Trigonal Cs2CdPbF6 from first principles

This crystal was modelled from CsPbF3 (Pm-3m) by making a 2 + 2 superlattice of Pb and Cd (111) planes.

The geometry is from PBEsol (VASP, 520 eV cutoff) under symmetry constraints. Single-point runs followed with the hybrid PBE0@PBE (GPAW). Values from the machine-learned potential PET-MAD-S 1.6 follow a separate relaxation.

Computing times, on virtual CPUs of a shared server
Method | k-points | One run
PBEsol (VASP) | 3×3×3 | not given
SCAN (GPAW) | 3×3×3 | 17 min on 6 CPUs
PBE0@PBE (GPAW) | 2×2×2 | 6.6 min on 6 CPUs
PET-MAD-S 1.6 | n/a | under 1 s on 1 CPU
One run is the wall time to compute the 20-atom cell from scratch, at fixed geometry with those k-points, plus any analysis of its bands, orbitals and charges, which differs between methods.

The PBE0@PBE k-mesh misses a band edge, which was reached by a step of 0.14 eV along the PBEsol bands. Spin-orbit coupling is left out of the properties listed below, though the crystal holds Pb. In PBEsol, the valence edge lies off the points of symmetry and was only roughly located, which at times puts the hole mass 10% or more off.

Property | Method and value
Band gap (eV) | PBEsol gives 3.16, PBE0@PBE gives 5.22
Formation energy (eV/atom) | PBEsol gives −2.482, PET-MAD-S 1.6 gives −2.737
Volume per atom (Å³) | PBEsol gives 19.93, PET-MAD-S 1.6 gives 20.01
Bulk modulus (GPa) | PET-MAD-S 1.6 gives 51
Harmonic-mean electron mass (m_e) | PBEsol gives 0.541
Harmonic-mean hole mass (m_e) | PBEsol gives 1.64

In PBEsol the gap is indirect; the valence edge is mainly F p and Pb s.

At 0 K, PET-MAD-S 1.6 finds a vibration that is very soft or unstable.

data_Cs2CdPbF6
_symmetry_space_group_name_H-M 'R-3m'
_symmetry_Int_Tables_number 166
_cell_length_a 6.54
_cell_length_b 6.54
_cell_length_c 32.274
_cell_angle_alpha 90
_cell_angle_beta 90
_cell_angle_gamma 120
loop_
_atom_site_label
_atom_site_fract_x
_atom_site_fract_y
_atom_site_fract_z
F1 0 0.5 0.5
F2 0.1585 0.3169 0.0877
F3 0 0.5 0
Cs1 0 0 0.5
Cs2 0 0 0.2458
Cs3 0 0 0
Cd1 0 0 0.1283
Pb1 0 0 0.3783

Cd has 6 F at 2.22 to 2.26 Å; Pb has 6 F at 2.38 to 2.41 Å.